Relaxed structures: Cd5Se4Te

Biaxial strain was applied to Cd5Se4Te in the (11-20) plane. Positive strain is tensile. Indices refer to the conventional cell of the ordered crystal (R3m). The atoms and the rest of the lattice relaxed, so that the only stress is the imposed one.

Cd5Se4Te (R3m), relaxed in HSE06 (VASP):
{"group": "R3m", "cell": {"a": 4.403, "c": 53.979}, "sites": [["Cd", "3a", 0, 0, 0.1948], ["Cd", "3a", 0, 0, 0.398], ["Cd", "3a", 0, 0, 0.5933], ["Cd", "3a", 0, 0, 0.7964], ["Cd", "3a", 0, 0, 0.9999], ["Se", "3a", 0, 0, 0.049], ["Se", "3a", 0, 0, 0.2441], ["Se", "3a", 0, 0, 0.4474], ["Se", "3a", 0, 0, 0.8458], ["Te", "3a", 0, 0, 0.6458]]}

Cd5Se4Te (R3m), relaxed in vdW-DF3-opt1 (Quantum ESPRESSO):
{"group": "R3m", "cell": {"a": 4.38, "c": 53.653}, "sites": [["Cd", "3a", 0, 0, 0.2036], ["Cd", "3a", 0, 0, 0.4069], ["Cd", "3a", 0, 0, 0.6019], ["Cd", "3a", 0, 0, 0.8054], ["Cd", "3a", 0, 0, 0.9999], ["Se", "3a", 0, 0, 0.1542], ["Se", "3a", 0, 0, 0.5525], ["Se", "3a", 0, 0, 0.756], ["Se", "3a", 0, 0, 0.9508], ["Te", "3a", 0, 0, 0.3543]]}

Cd5Se4Te (R3m), -0.5% biaxial strain in the (11-20) plane, relaxed in HSE06 (VASP):
{"group": "Cm", "cell": {"a": 7.588, "b": 4.424, "c": 18.081, "beta": 98.04}, "sites": [["Cd", "2a", 0.0006, 0, 0.9995], ["Cd", "2a", 0.0941, 0.5, 0.7795], ["Cd", "2a", 0.1954, 0, 0.5841], ["Cd", "2a", 0.2968, 0.5, 0.389], ["Cd", "2a", 0.3982, 0, 0.1939], ["Se", "2a", 0.0481, 0, 0.1473], ["Se", "2a", 0.2439, 0, 0.7326], ["Se", "2a", 0.3453, 0.5, 0.5375], ["Se", "2a", 0.4467, 0, 0.3424], ["Te", "2a", 0.1451, 0.5, 0.9374]]}

Cd5Se4Te (R3m), -0.5% biaxial strain in the (11-20) plane, relaxed in PBEsol (VASP):
{"group": "Cm", "cell": {"a": 7.52, "b": 4.386, "c": 17.904, "beta": 98.05}, "sites": [["Cd", "2a", 0.0009, 0, 0.9997], ["Cd", "2a", 0.0941, 0.5, 0.7793], ["Cd", "2a", 0.1955, 0, 0.5839], ["Cd", "2a", 0.297, 0.5, 0.3889], ["Cd", "2a", 0.3982, 0, 0.1939], ["Se", "2a", 0.048, 0, 0.1475], ["Se", "2a", 0.2438, 0, 0.7326], ["Se", "2a", 0.3453, 0.5, 0.5376], ["Se", "2a", 0.4468, 0, 0.3425], ["Te", "2a", 0.1449, 0.5, 0.9372]]}

Cd5Se4Te (R3m), -0.5% biaxial strain in the (11-20) plane, relaxed in r2SCAN (VASP):
{"group": "Cm", "cell": {"a": 7.583, "b": 4.422, "c": 18.048, "beta": 98.05}, "sites": [["Cd", "2a", 0.0007, 0, 0.9998], ["Cd", "2a", 0.0941, 0.5, 0.7793], ["Cd", "2a", 0.1953, 0, 0.5838], ["Cd", "2a", 0.2969, 0.5, 0.3889], ["Cd", "2a", 0.3984, 0, 0.194], ["Se", "2a", 0.0483, 0, 0.1477], ["Se", "2a", 0.2438, 0, 0.7324], ["Se", "2a", 0.3452, 0.5, 0.5375], ["Se", "2a", 0.4468, 0, 0.3426], ["Te", "2a", 0.145, 0.5, 0.9373]]}

Cd5Se4Te (R3m), +0.5% biaxial strain in the (11-20) plane, relaxed in HSE06 (VASP):
{"group": "Cm", "cell": {"a": 7.664, "b": 4.381, "c": 18.263, "beta": 98.04}, "sites": [["Cd", "2a", 0.0924, 0.5, 0.78], ["Cd", "2a", 0.1942, 0, 0.5845], ["Cd", "2a", 0.296, 0.5, 0.3894], ["Cd", "2a", 0.3977, 0, 0.1942], ["Cd", "2a", 0.4991, 0.5, 0.9998], ["Se", "2a", 0.0498, 0, 0.1468], ["Se", "2a", 0.2444, 0, 0.7322], ["Se", "2a", 0.3463, 0.5, 0.5371], ["Se", "2a", 0.4481, 0, 0.3419], ["Te", "2a", 0.1464, 0.5, 0.9372]]}

Cd5Se4Te (R3m), +0.5% biaxial strain in the (11-20) plane, relaxed in PBEsol (VASP):
{"group": "Cm", "cell": {"a": 7.595, "b": 4.341, "c": 18.084, "beta": 98.05}, "sites": [["Cd", "2a", 0.0923, 0.5, 0.7799], ["Cd", "2a", 0.1942, 0, 0.5844], ["Cd", "2a", 0.2959, 0.5, 0.3894], ["Cd", "2a", 0.3975, 0, 0.1942], ["Cd", "2a", 0.4992, 0.5, 0], ["Se", "2a", 0.0498, 0, 0.1469], ["Se", "2a", 0.2444, 0, 0.7323], ["Se", "2a", 0.3464, 0.5, 0.5371], ["Se", "2a", 0.4481, 0, 0.342], ["Te", "2a", 0.1465, 0.5, 0.937]]}

Cd5Se4Te (R3m), +0.5% biaxial strain in the (11-20) plane, relaxed in r2SCAN (VASP):
{"group": "Cm", "cell": {"a": 7.66, "b": 4.378, "c": 18.23, "beta": 98.05}, "sites": [["Cd", "2a", 0.0923, 0.5, 0.7798], ["Cd", "2a", 0.1941, 0, 0.5843], ["Cd", "2a", 0.2959, 0.5, 0.3893], ["Cd", "2a", 0.3977, 0, 0.1943], ["Cd", "2a", 0.4992, 0.5, 0], ["Se", "2a", 0.0499, 0, 0.1471], ["Se", "2a", 0.2444, 0, 0.7321], ["Se", "2a", 0.3463, 0.5, 0.5371], ["Se", "2a", 0.4481, 0, 0.3421], ["Te", "2a", 0.1464, 0.5, 0.9371]]}

Cd5Se4Te (R3m), +1% biaxial strain in the (11-20) plane, relaxed in HSE06 (VASP):
{"group": "Cm", "cell": {"a": 7.703, "b": 4.362, "c": 18.354, "beta": 98.04}, "sites": [["Cd", "2a", 0.0914, 0.5, 0.7803], ["Cd", "2a", 0.1935, 0, 0.5847], ["Cd", "2a", 0.2957, 0.5, 0.3896], ["Cd", "2a", 0.3976, 0, 0.1944], ["Cd", "2a", 0.4986, 0.5, 0.9999], ["Se", "2a", 0.0507, 0, 0.1466], ["Se", "2a", 0.2444, 0, 0.7321], ["Se", "2a", 0.3466, 0.5, 0.5369], ["Se", "2a", 0.4487, 0, 0.3417], ["Te", "2a", 0.1472, 0.5, 0.9371]]}

Cd5Se4Te (R3m), +1% biaxial strain in the (11-20) plane, relaxed in PBEsol (VASP):
{"group": "Cm", "cell": {"a": 7.633, "b": 4.32, "c": 18.174, "beta": 98.05}, "sites": [["Cd", "2a", 0.0914, 0.5, 0.7802], ["Cd", "2a", 0.1936, 0, 0.5846], ["Cd", "2a", 0.2955, 0.5, 0.3896], ["Cd", "2a", 0.3972, 0, 0.1944], ["Cd", "2a", 0.4985, 0.5, 0.0001], ["Se", "2a", 0.0505, 0, 0.1466], ["Se", "2a", 0.2447, 0, 0.7321], ["Se", "2a", 0.347, 0.5, 0.5369], ["Se", "2a", 0.4488, 0, 0.3418], ["Te", "2a", 0.1472, 0.5, 0.9368]]}

Cd5Se4Te (R3m), +1% biaxial strain in the (11-20) plane, relaxed in r2SCAN (VASP):
{"group": "Cm", "cell": {"a": 7.698, "b": 4.358, "c": 18.32, "beta": 98.05}, "sites": [["Cd", "2a", 0.0914, 0.5, 0.7801], ["Cd", "2a", 0.1934, 0, 0.5846], ["Cd", "2a", 0.2954, 0.5, 0.3895], ["Cd", "2a", 0.3975, 0, 0.1945], ["Cd", "2a", 0.4987, 0.5, 0.0001], ["Se", "2a", 0.0508, 0, 0.1468], ["Se", "2a", 0.2446, 0, 0.7319], ["Se", "2a", 0.3467, 0.5, 0.5369], ["Se", "2a", 0.4487, 0, 0.3418], ["Te", "2a", 0.1473, 0.5, 0.937]]}

Cd5Se4Te (R3m), +1% biaxial strain in the (11-20) plane, relaxed in vdW-DF3-opt1 (Quantum ESPRESSO):
{"group": "Cm", "cell": {"a": 7.663, "b": 4.334, "c": 18.244, "beta": 98.05}, "sites": [["Cd", "2a", 0.0911, 0.5, 0.7796], ["Cd", "2a", 0.1932, 0, 0.5843], ["Cd", "2a", 0.2953, 0.5, 0.3896], ["Cd", "2a", 0.3976, 0, 0.1947], ["Cd", "2a", 0.4986, 0.5, 0.0008], ["Se", "2a", 0.0511, 0, 0.147], ["Se", "2a", 0.2446, 0, 0.7318], ["Se", "2a", 0.3468, 0.5, 0.5369], ["Se", "2a", 0.4488, 0, 0.3419], ["Te", "2a", 0.1473, 0.5, 0.9367]]}

Cd5Se4Te (R3m), +1% biaxial strain in the (11-20) plane, other dimensions held, relaxed in HSE06 (VASP):
{"group": "Cm", "cell": {"a": 7.703, "b": 4.403, "c": 18.354, "beta": 98.04}, "sites": [["Cd", "2a", 0.0924, 0.5, 0.7801], ["Cd", "2a", 0.1942, 0, 0.5846], ["Cd", "2a", 0.296, 0.5, 0.3894], ["Cd", "2a", 0.3978, 0, 0.1942], ["Cd", "2a", 0.4992, 0.5, 0.9997], ["Se", "2a", 0.0498, 0, 0.1467], ["Se", "2a", 0.2443, 0, 0.7323], ["Se", "2a", 0.3462, 0.5, 0.5371], ["Se", "2a", 0.448, 0, 0.3419], ["Te", "2a", 0.1465, 0.5, 0.9373]]}

Cd5Se4Te (R3m), +1% biaxial strain in the (11-20) plane, other dimensions held, relaxed in PBEsol (VASP):
{"group": "Cm", "cell": {"a": 7.633, "b": 4.363, "c": 18.174, "beta": 98.05}, "sites": [["Cd", "2a", 0.0925, 0.5, 0.78], ["Cd", "2a", 0.1943, 0, 0.5844], ["Cd", "2a", 0.2959, 0.5, 0.3894], ["Cd", "2a", 0.3976, 0, 0.1942], ["Cd", "2a", 0.4991, 0.5, 0.9999], ["Se", "2a", 0.0497, 0, 0.1468], ["Se", "2a", 0.2445, 0, 0.7323], ["Se", "2a", 0.3464, 0.5, 0.5371], ["Se", "2a", 0.448, 0, 0.3419], ["Te", "2a", 0.1464, 0.5, 0.9371]]}

Cd5Se4Te (R3m), +1% biaxial strain in the (11-20) plane, other dimensions held, relaxed in r2SCAN (VASP):
{"group": "Cm", "cell": {"a": 7.698, "b": 4.4, "c": 18.32, "beta": 98.05}, "sites": [["Cd", "2a", 0.0923, 0.5, 0.7799], ["Cd", "2a", 0.194, 0, 0.5844], ["Cd", "2a", 0.2959, 0.5, 0.3894], ["Cd", "2a", 0.3978, 0, 0.1943], ["Cd", "2a", 0.4993, 0.5, 0.9999], ["Se", "2a", 0.0499, 0, 0.147], ["Se", "2a", 0.2443, 0, 0.7321], ["Se", "2a", 0.3462, 0.5, 0.5371], ["Se", "2a", 0.448, 0, 0.342], ["Te", "2a", 0.1466, 0.5, 0.9372]]}
